Relaxed structures: SrPt2ZnIn

One point defect at a time was put into SrPt2ZnIn: In-on-Sr antisite; Pt-on-In antisite; Pt vacancy. The perfect cell has 25 atoms. Its lattice was held, and the atoms relaxed.

SrPt2ZnIn (I-4m2), relaxed in PBEsol:
{"group": "I-4m2", "cell": {"a": 4.229, "c": 11.704}, "sites": [["In", "2c", 0, 0.5, 0.25], ["Pt", "4e", 0, 0, 0.3883], ["Sr", "2a", 0, 0, 0], ["Zn", "2d", 0, 0.5, 0.75]]}

A neutral In-on-Sr antisite in SrPt2ZnIn (I-4m2), 25-atom cell, relaxed in r2SCAN:
{"group": "I-4", "cell": {"a": 9.553, "c": 11.724}, "sites": [["In", "2a", 0, 0, 0], ["In", "2d", 0, 0.5, 0.75], ["In", "8g", 0.1023, 0.705, 0.491], ["Pt", "4f", 0, 0.5, 0.1392], ["Pt", "8g", 0.0931, 0.2132, 0.8642], ["Pt", "8g", 0.0944, 0.2185, 0.639], ["Sr", "8g", 0.0966, 0.1945, 0.2506], ["Zn", "2b", 0, 0, 0.5], ["Zn", "8g", 0.0997, 0.7018, 0.0084]]}

A neutral In-on-Sr antisite in SrPt2ZnIn (I-4m2), 25-atom cell, relaxed in PBEsol:
{"group": "I-4", "cell": {"a": 9.457, "c": 11.704}, "sites": [["In", "2a", 0, 0, 0], ["In", "2c", 0, 0.5, 0.25], ["In", "8g", 0.1027, 0.206, 0.74], ["Pt", "4e", 0, 0, 0.39], ["Pt", "8g", 0.0922, 0.7148, 0.1135], ["Pt", "8g", 0.0936, 0.7209, 0.8901], ["Sr", "8g", 0.0959, 0.6942, 0.5006], ["Zn", "2d", 0, 0.5, 0.75], ["Zn", "8g", 0.1, 0.2022, 0.2594]]}

A neutral Pt-on-In antisite in SrPt2ZnIn (I-4m2), 25-atom cell, relaxed in r2SCAN:
{"group": "I-4", "cell": {"a": 9.553, "c": 11.724}, "sites": [["In", "8g", 0.0971, 0.1976, 0.2537], ["Pt", "2d", 0, 0.5, 0.75], ["Pt", "4e", 0, 0, 0.113], ["Pt", "8g", 0.0992, 0.6993, 0.61], ["Pt", "8g", 0.1069, 0.7019, 0.3857], ["Sr", "2b", 0, 0, 0.5], ["Sr", "8g", 0.0989, 0.6974, 0.998], ["Zn", "2c", 0, 0.5, 0.25], ["Zn", "8g", 0.0954, 0.2141, 0.7511]]}

A neutral Pt-on-In antisite in SrPt2ZnIn (I-4m2), 25-atom cell, relaxed in PBEsol:
{"group": "I-4", "cell": {"a": 9.457, "c": 11.704}, "sites": [["In", "8g", 0.0977, 0.197, 0.2541], ["Pt", "2d", 0, 0.5, 0.75], ["Pt", "4e", 0, 0, 0.1122], ["Pt", "8g", 0.0982, 0.6979, 0.6089], ["Pt", "8g", 0.1072, 0.7022, 0.3863], ["Sr", "2b", 0, 0, 0.5], ["Sr", "8g", 0.0991, 0.698, 0.9987], ["Zn", "2c", 0, 0.5, 0.25], ["Zn", "8g", 0.0957, 0.2139, 0.7512]]}

A neutral Pt vacancy in SrPt2ZnIn (I-4m2), 25-atom cell, relaxed in r2SCAN:
24
Lattice="-2.1361 -6.4084 5.8622 6.4084 -2.1361 -5.8622 2.1361 6.4084 5.8622" pbc="T T T"
Zn 4.284 -2.077 -2.939
In 6.395 0.207 -2.847
Pt 6.414 -2.043 -1.366
Sr 4.272 -4.272 -0.061
Sr 0.004 -0.011 0.04
Sr 4.269 0.011 0.04
Pt 2.162 -6.387 1.293
Pt 2.195 -2.154 1.314
Pt 6.382 -2.158 1.293
Pt 2.077 2.154 1.314
Pt 6.408 2.136 1.485
Zn 2.048 -4.282 2.835
Zn 6.397 -0.059 2.923
Zn 2.136 0 2.923
In 4.286 -2.343 3.015
In 0.068 -2.11 2.955
In 4.205 2.11 2.955
Pt 0.018 -4.29 4.53
Pt 4.266 -0.094 4.496
Pt 4.254 4.29 4.53
Sr 2.143 -2.152 5.871
Sr 2.13 2.152 5.871
Zn 0.088 -2.127 8.697
In 2.136 0 8.766

A neutral Pt vacancy in SrPt2ZnIn (I-4m2), 25-atom cell, relaxed in PBEsol:
24
Lattice="-2.1147 -6.3442 5.8521 6.3442 -2.1147 -5.8521 2.1147 6.3442 5.8521" pbc="T T T"
Zn 4.242 -2.066 -2.942
In 6.332 0.219 -2.826
Pt 6.344 -2.026 -1.35
Sr 4.229 -4.229 -0.052
Sr 0.007 -0.012 0.039
Sr 4.222 0.012 0.039
Pt 2.148 -6.325 1.284
Pt 2.174 -2.13 1.309
Pt 6.311 -2.133 1.284
Pt 2.055 2.13 1.309
Pt 6.344 2.115 1.418
Zn 2.022 -4.237 2.84
In 0.049 -2.09 2.942
Zn 2.115 0 2.92
Zn 6.331 -0.049 2.91
In 4.181 2.09 2.942
In 4.241 -2.333 3.026
Pt 0.006 -4.244 4.537
Pt 4.23 -0.089 4.502
Pt 4.224 4.244 4.537
Sr 2.11 -2.124 5.859
Sr 2.119 2.124 5.859
Zn 0.092 -2.107 8.692
In 2.115 0 8.749
